Crystal record: Mg3Hf3Ir3In2Ga (Imm2)

Mg3Hf3Ir3In2Ga was derived from MgZrIrAl (F-43m) by replacing Zr by Hf, then replacing Al by In, then replacing 33.3% of the In by Ga in an ordered pattern.

How was it computed?
Structure relaxed by HSE06 in our DFT code. Relaxed separately: r2SCAN (our DFT code), the machine-learned potential PET-OMAD-S and r2SCAN+rVV10 (our DFT code).

Computing times, on virtual CPUs of a shared AMD EPYC server
Method | k-points | One run
HSE06 (our DFT code) | 4×4×4 | 71 s on 4 CPUs
r2SCAN (our DFT code) | 6×6×6 | 2.4 min on 1 CPU
r2SCAN+rVV10 (our DFT code) | 6×6×6 | 67 s on 2 CPUs
DD-RSH-CAM (VASP) | 3×3×3 | not given
PET-OMAD-S | n/a | under 1 s on 1 CPU
One run is the wall time to compute the 12-atom cell from scratch, at fixed geometry with those k-points, plus any analysis of its bands, orbitals and charges, which differs between methods. One run of DD-RSH-CAM (VASP) leaves out the run for its permittivity. Semilocal runs correct the energies, forces and stresses of HSE06 (our DFT code) for a coarse k-mesh, and a single run's time leaves them out.

Spin-orbit coupling is left out of the properties listed below, though the crystal holds Ir. The HSE06 k-mesh is coarse, which can put its gap about 0.05 eV off.

Where are the atoms?
Orthorhombic, Imm2 (No. 44), with a = 4.594 Å, b = 13.773 Å, c = 6.508 Å
Mg 2a (0, 0, 0.983), 4d (0, 0.3392, 0.009)
Ga 2b (0, 1/2, 0.251)
In 4d (0, 0.1653, 0.250)
Hf 2b (1/2, 0, 0.246), 4d (0, 0.1684, 0.751)
Ir 2a (0, 0, 0.514), 4d (0, 0.3378, 0.492)

What is known of its stability?
At 0 K, HSE06 finds no imaginary vibration at the zone centre.

What does the calculation predict?
Property | Method and value
Band gap (eV) | HSE06 gives 1.24, r2SCAN gives 0.99, r2SCAN+rVV10 gives 1.01
Formation energy (eV/atom) | HSE06 gives −0.599, r2SCAN gives −0.550, PET-OMAD-S gives −0.434, r2SCAN+rVV10 gives −0.547
Volume per atom (Å³) | HSE06 gives 17.16, r2SCAN gives 17.19, PET-OMAD-S gives 17.06, r2SCAN+rVV10 gives 17.02
Bulk modulus (GPa) | PET-OMAD-S gives 142
Shear modulus (GPa) | PET-OMAD-S gives 42
Debye temperature from elasticity (K) | PET-OMAD-S gives 243

In HSE06 the gap is indirect.